Relaxed structures: MnSn4Te5

Films of MnSn4Te5 with (110) faces were cut to different thicknesses. Each has the bulk's composition, and bare surfaces. Indices refer to the conventional cell of the ordered crystal (I4). On the cubic axes of the simpler crystal in which Mn and Sn aren't told apart, (110) is of the type {210}. The in-plane lattice was held at the bulk's, and all atoms relaxed.

The (110) surface of MnSn4Te5 (I4), 6.9 Å film, spin-polarized, not the ground state, relaxed in r2SCAN:
10
Lattice="7.689 -0.0099 0 -2.6202 5.7916 0 0 0 18.4543" pbc="T T F"
Te 5.208 2.725 6.735
Sn 3.773 5.242 6.705
Sn 2.698 1.455 7.771
Te 1.2 4.371 7.957
Te -0.2 0.442 9.227
Mn -1.347 2.977 9.227
Te 3.614 1.975 10.497
Sn 2.195 4.716 10.683
Sn 1.261 0.617 11.749
Te -0.416 3.669 11.719

The (110) surface of MnSn4Te5 (I4), 6.9 Å film, spin-polarized, not the ground state, relaxed in PBEsol:
10
Lattice="7.5584 -0.0002 0 -2.5686 5.6775 0 0 0 18.4543" pbc="T T F"
Sn 3.643 5.153 6.726
Te 5.146 2.641 6.769
Sn 2.634 1.448 7.844
Te 1.082 4.217 7.937
Te -0.195 0.432 9.227
Mn -1.327 2.933 9.227
Te 3.676 1.971 10.518
Sn 2.163 4.655 10.61
Sn 1.283 0.665 11.728
Te -0.391 3.556 11.685

The (110) surface of MnSn4Te5 (I4), 13.8 Å film, spin-polarized, not the ground state, relaxed in r2SCAN:
20
Lattice="7.689 -0.0099 0 -2.6202 5.7916 0 0 0 25.3408" pbc="T T F"
Sn 3.792 5.302 6.64
Te 5.276 2.754 6.673
Sn 2.838 1.469 7.715
Te 1.209 4.377 7.756
Te -0.097 0.394 9.196
Mn 6.301 2.91 9.25
Sn 2.452 4.856 10.446
Te 3.784 2.071 10.469
Te -0.255 3.723 11.776
Sn 1.153 0.675 12.002
Sn 5.111 2.465 13.338
Te 3.752 5.535 13.565
Te 2.325 1.411 14.872
Sn 1.113 4.251 14.895
Mn 0.033 0.075 16.091
Te 6.147 3.219 16.145
Sn 3.402 1.724 17.626
Te 2.293 4.867 17.585
Te 0.828 0.741 18.668
Sn -0.107 3.538 18.701

The (110) surface of MnSn4Te5 (I4), 13.8 Å film, spin-polarized, not the ground state, relaxed in PBEsol:
20
Lattice="7.5584 -0.0002 0 -2.5686 5.6775 0 0 0 25.3408" pbc="T T F"
Sn 3.569 5.215 6.732
Te 5.163 2.653 6.781
Sn 2.686 1.456 7.828
Te 1.055 4.193 7.915
Te -0.096 0.341 9.215
Mn 6.255 2.875 9.268
Te 3.788 2.021 10.527
Sn 2.404 4.788 10.564
Te -0.227 3.605 11.803
Sn 1.163 0.745 11.977
Sn 4.947 2.457 13.364
Te 3.717 5.389 13.538
Te 2.255 1.327 14.813
Sn 1.091 4.194 14.776
Mn -0.015 0.039 16.073
Te 6.081 3.135 16.126
Te 2.429 4.814 17.426
Sn 3.408 1.782 17.513
Te 0.873 0.712 18.559
Sn 0.002 3.601 18.609

The (110) surface of MnSn4Te5 (I4), 20.7 Å film, spin-polarized, not the ground state, relaxed in r2SCAN:
30
Lattice="7.689 -0.0099 0 -2.6202 5.7916 0 0 0 32.2272" pbc="T T F"
Te 5.255 2.743 6.634
Sn 3.761 5.297 6.584
Sn 2.822 1.47 7.699
Te 1.177 4.362 7.736
Te -0.103 0.364 9.129
Mn 6.341 2.915 9.182
Te 3.803 2.068 10.44
Sn 2.472 4.87 10.4
Te -0.24 3.722 11.775
Sn 1.208 0.731 11.978
Sn 5.083 2.48 13.351
Te 3.757 5.535 13.5
Sn 1.162 4.213 14.686
Te 2.282 1.377 14.8
Mn -0.028 0.062 16.114
Te -1.464 3.237 16.114
Te 2.528 4.977 17.427
Sn 3.757 1.898 17.541
Te 1.051 0.822 18.727
Sn -0.15 3.601 18.876
Sn 3.722 5.357 20.249
Te 5.052 2.627 20.452
Sn 2.399 1.348 21.827
Te 1.005 4.291 21.787
Mn -1.307 2.944 23.045
Te 7.484 0.308 23.098
Te 3.636 1.986 24.492
Sn 2.102 4.633 24.528
Sn 1.227 0.662 25.643
Te -0.46 3.646 25.594

The (110) surface of MnSn4Te5 (I4), 20.7 Å film, spin-polarized, not the ground state, relaxed in PBEsol:
30
Lattice="7.5584 -0.0002 0 -2.5686 5.6775 0 0 0 32.2272" pbc="T T F"
Sn 3.572 5.243 6.747
Te 5.156 2.646 6.782
Sn 2.68 1.464 7.851
Te 1.052 4.186 7.918
Te -0.088 0.322 9.233
Mn -1.295 2.863 9.255
Te 3.796 2.011 10.536
Sn 2.411 4.787 10.554
Te -0.229 3.6 11.823
Sn 1.203 0.787 12.03
Sn 4.908 2.472 13.418
Te 3.722 5.392 13.549
Sn 1.097 4.18 14.646
Te 2.242 1.304 14.84
Mn -0.014 0.03 16.114
Te -1.416 3.13 16.114
Te 2.53 4.854 17.387
Sn 3.694 1.935 17.581
Te 1.052 0.764 18.678
Sn -0.108 3.623 18.809
Sn 3.604 5.293 20.197
Te 5.005 2.549 20.404
Sn 2.371 1.349 21.674
Te 0.973 4.154 21.691
Te 7.375 0.278 22.994
Mn -1.296 2.863 22.972
Te 3.719 1.973 24.31
Sn 2.121 4.631 24.377
Te -0.401 3.551 25.445
Sn 1.263 0.778 25.48
